Relaxed structures: MgHg2STe2

In MgHg2STe2, one Mg atom in 4 was replaced by V, Ga or Sb. All runs used one cell of 24 atoms, in which the atoms and the lattice relaxed.

V substituting for Mg in MgHg2STe2 (P3m1), 1 in 4, spin-polarized, relaxed in r2SCAN (VASP):
{"group": "P3m1", "cell": {"a": 8.968, "c": 10.821}, "sites": [["Hg", "1b", "1/3", "2/3", 0.3123], ["Hg", "1c", "2/3", "1/3", 0.6643], ["Hg", "3d", 0.1663, 0.3325, 0.673], ["Hg", "3d", 0.3457, 0.1729, 0.3081], ["Mg", "3d", 0.5007, 0.0013, 0.0178], ["S", "1a", 0, 0, 0.253], ["S", "3d", 0.0016, 0.5008, 0.2419], ["Te", "1b", "1/3", "2/3", 0.5735], ["Te", "1c", "2/3", "1/3", 0.9257], ["Te", "3d", 0.1593, 0.3185, 0.934], ["Te", "3d", 0.331, 0.1655, 0.5688], ["V", "1a", 0, 0, 0.0405]]}

V substituting for Mg in MgHg2STe2 (P3m1), 1 in 4, spin-polarized, relaxed in PBEsol (VASP):
{"group": "P3m1", "cell": {"a": 8.942, "c": 10.65}, "sites": [["Hg", "1b", "1/3", "2/3", 0.3111], ["Hg", "1c", "2/3", "1/3", 0.6583], ["Hg", "3d", 0.1656, 0.3313, 0.6717], ["Hg", "3d", 0.3437, 0.1719, 0.3028], ["Mg", "3d", 0.5024, 0.0047, 0.0229], ["S", "1a", 0, 0, 0.239], ["S", "3d", 0.0028, 0.5014, 0.2493], ["Te", "1b", "1/3", "2/3", 0.5789], ["Te", "1c", "2/3", "1/3", 0.9234], ["Te", "3d", 0.1586, 0.3171, 0.9375], ["Te", "3d", 0.3294, 0.1647, 0.5686], ["V", "1a", 0, 0, 0.0313]]}

Ga substituting for Mg in MgHg2STe2 (P3m1), 1 in 4, relaxed in r2SCAN (VASP):
{"group": "P3m1", "cell": {"a": 8.993, "c": 10.815}, "sites": [["Ga", "1a", 0, 0, 0.0217], ["Hg", "1b", "1/3", "2/3", 0.3157], ["Hg", "1c", "2/3", "1/3", 0.6663], ["Hg", "3d", 0.1637, 0.3274, 0.6689], ["Hg", "3d", 0.3397, 0.1698, 0.3026], ["Mg", "3d", 0.5027, 0.0053, 0.027], ["S", "1a", 0, 0, 0.2326], ["S", "3d", 0.0027, 0.5014, 0.2488], ["Te", "1b", "1/3", "2/3", 0.5814], ["Te", "1c", "2/3", "1/3", 0.9298], ["Te", "3d", 0.1613, 0.3226, 0.9355], ["Te", "3d", 0.3328, 0.1664, 0.5679]]}

Ga substituting for Mg in MgHg2STe2 (P3m1), 1 in 4, relaxed in PBEsol (VASP):
{"group": "P3m1", "cell": {"a": 8.921, "c": 10.733}, "sites": [["Ga", "1a", 0, 0, 0.021], ["Hg", "1b", "1/3", "2/3", 0.3144], ["Hg", "1c", "2/3", "1/3", 0.6628], ["Hg", "3d", 0.1642, 0.3283, 0.6692], ["Hg", "3d", 0.3377, 0.1689, 0.3026], ["Mg", "3d", 0.5032, 0.0064, 0.0282], ["S", "1a", 0, 0, 0.234], ["S", "3d", 0.0025, 0.5013, 0.2519], ["Te", "1b", "1/3", "2/3", 0.5805], ["Te", "1c", "2/3", "1/3", 0.9261], ["Te", "3d", 0.1617, 0.3233, 0.9342], ["Te", "3d", 0.3317, 0.1659, 0.5676]]}

Sb substituting for Mg in MgHg2STe2 (P3m1), 1 in 4, relaxed in r2SCAN (VASP):
{"group": "P3m1", "cell": {"a": 9.14, "c": 10.821}, "sites": [["Hg", "1b", "1/3", "2/3", 0.3033], ["Hg", "1c", "2/3", "1/3", 0.668], ["Hg", "3d", 0.1678, 0.3355, 0.6628], ["Hg", "3d", 0.3483, 0.1741, 0.3088], ["Mg", "3d", 0.504, 0.008, 0.0289], ["S", "1a", 0, 0, 0.2476], ["S", "3d", 0.0004, 0.5002, 0.2509], ["Sb", "1a", 0, 0, 0.0162], ["Te", "1b", "1/3", "2/3", 0.5687], ["Te", "1c", "2/3", "1/3", 0.9328], ["Te", "3d", 0.1808, 0.3616, 0.9289], ["Te", "3d", 0.3331, 0.1665, 0.5741]]}

Sb substituting for Mg in MgHg2STe2 (P3m1), 1 in 4, relaxed in PBEsol (VASP):
{"group": "P3m1", "cell": {"a": 9.022, "c": 10.814}, "sites": [["Hg", "1b", "1/3", "2/3", 0.3063], ["Hg", "1c", "2/3", "1/3", 0.6714], ["Hg", "3d", 0.1664, 0.3329, 0.6603], ["Hg", "3d", 0.3432, 0.1716, 0.3079], ["Mg", "3d", 0.5034, 0.0068, 0.0307], ["S", "1a", 0, 0, 0.256], ["S", "3d", 0.0011, 0.5006, 0.253], ["Sb", "1a", 0, 0, 0.0197], ["Te", "1b", "1/3", "2/3", 0.5694], ["Te", "1c", "2/3", "1/3", 0.9322], ["Te", "3d", 0.1793, 0.3587, 0.9242], ["Te", "3d", 0.3357, 0.1678, 0.5722]]}
